Relaxed structures: K3NaMnCl6

In K3NaMnCl6, the spins of the Mn atoms were started parallel, alternating in sign from one plane of Mn to the next, or absent. The atoms, the lattice and the sizes of the moments relaxed in each state.

K3NaMnCl6 (R-3c), spins ferromagnetic, relaxed in LDA (GPAW):
{"group": "R-3c", "cell": {"a": 11.552, "c": 13.444}, "sites": [["Cl", "36f", 0.0286, 0.1848, 0.8903], ["K", "18e", 0, 0.38, 0.75], ["Mn", "6b", 0, 0, 0], ["Na", "6a", 0, 0, 0.25]]}

K3NaMnCl6 (R-3c), spins alternating (0001) planes, relaxed in LDA (GPAW):
{"group": "R-3c", "cell": {"a": 11.552, "c": 13.443}, "sites": [["Cl", "36f", 0.0285, 0.1847, 0.8903], ["K", "18e", 0, 0.3799, 0.75], ["Mn", "6b", 0, 0, 0], ["Na", "6a", 0, 0, 0.25]]}

K3NaMnCl6 (R-3c), no spin, relaxed in LDA (GPAW):
{"group": "R-3c", "cell": {"a": 11.329, "c": 13.257}, "sites": [["Cl", "36f", 0.0251, 0.1757, 0.8969], ["K", "18e", 0, 0.3733, 0.75], ["Mn", "6b", 0, 0, 0], ["Na", "6a", 0, 0, 0.25]]}
